Relaxed structures: La2ZnVO6

In La2ZnVO6, every V atom was replaced by Ti or Nb. Each began in the structure of La2ZnVO6, and the atoms and the lattice relaxed within its symmetry.

La2ZnNbO6 (P4/mmm), held on the lattice of La2ZnVO6, relaxed in PBEsol (GPAW):
{"group": "P4/mmm", "cell": {"a": 3.846, "c": 7.925}, "sites": [["La", "2h", 0.5, 0.5, 0.218], ["Nb", "1b", 0, 0, 0.5], ["O", "2e", 0, 0.5, 0.5], ["O", "2f", 0, 0.5, 0], ["O", "2g", 0, 0, 0.2526], ["Zn", "1a", 0, 0, 0]]}
